Relaxed structures: Ca2LaInS4

The Ca and La atoms of Ca2LaInS4 were arranged in different patterns on the sites that they share. All patterns used one cell of 16 atoms with 6 of these sites, and the atoms and the lattice relaxed.

Ca2LaInS4 (Cmmm), relaxed in r2SCAN (VASP):
{"group": "Cmmm", "cell": {"a": 8.442, "b": 11.884, "c": 4.168}, "sites": [["Ca", "4f", 0.25, 0.25, 0.5], ["In", "2b", 0, 0.5, 0], ["La", "2a", 0, 0, 0], ["S", "4h", 0.2309, 0, 0.5], ["S", "4i", 0, 0.2416, 0]]}

Ca2LaInS4 (Cmmm), relaxed in PBEsol (VASP):
{"group": "Cmmm", "cell": {"a": 8.342, "b": 11.733, "c": 4.109}, "sites": [["Ca", "4f", 0.25, 0.25, 0.5], ["In", "2b", 0, 0.5, 0], ["La", "2a", 0, 0, 0], ["S", "4h", 0.2321, 0, 0.5], ["S", "4i", 0, 0.2422, 0]]}

Ca2LaInS4 (Imma), Imma order with 62% unlike pairs, relaxed in PBEsol (VASP):
{"group": "Imma", "cell": {"a": 8.143, "b": 11.569, "c": 8.312}, "sites": [["Ca", "4b", 0, 0, 0.5], ["Ca", "4d", 0.25, 0.25, 0.75], ["In", "4c", 0.25, 0.25, 0.25], ["La", "4a", 0, 0, 0], ["S", "4e", 0, 0.25, 0.5215], ["S", "4e", 0, 0.25, 0.9802], ["S", "8g", 0.25, 0.0086, 0.75]]}

Ca2LaInS4 (Imma), Imma order with 46% unlike pairs, relaxed in r2SCAN (VASP):
{"group": "Imma", "cell": {"a": 8.268, "b": 8.481, "c": 11.691}, "sites": [["Ca", "4a", 0, 0, 0], ["Ca", "4d", 0.25, 0.25, 0.75], ["In", "4c", 0.25, 0.25, 0.25], ["La", "4b", 0, 0, 0.5], ["S", "8h", 0, 0.0226, 0.7474], ["S", "8i", 0.2495, 0.25, 0.5091]]}

Ca2LaInS4 (Imma), Imma order with 46% unlike pairs, relaxed in PBEsol (VASP):
{"group": "Imma", "cell": {"a": 8.136, "b": 8.343, "c": 11.562}, "sites": [["Ca", "4a", 0, 0, 0], ["Ca", "4d", 0.25, 0.25, 0.75], ["In", "4c", 0.25, 0.25, 0.25], ["La", "4b", 0, 0, 0.5], ["S", "8h", 0, 0.0206, 0.7478], ["S", "8i", 0.2496, 0.25, 0.9917]]}
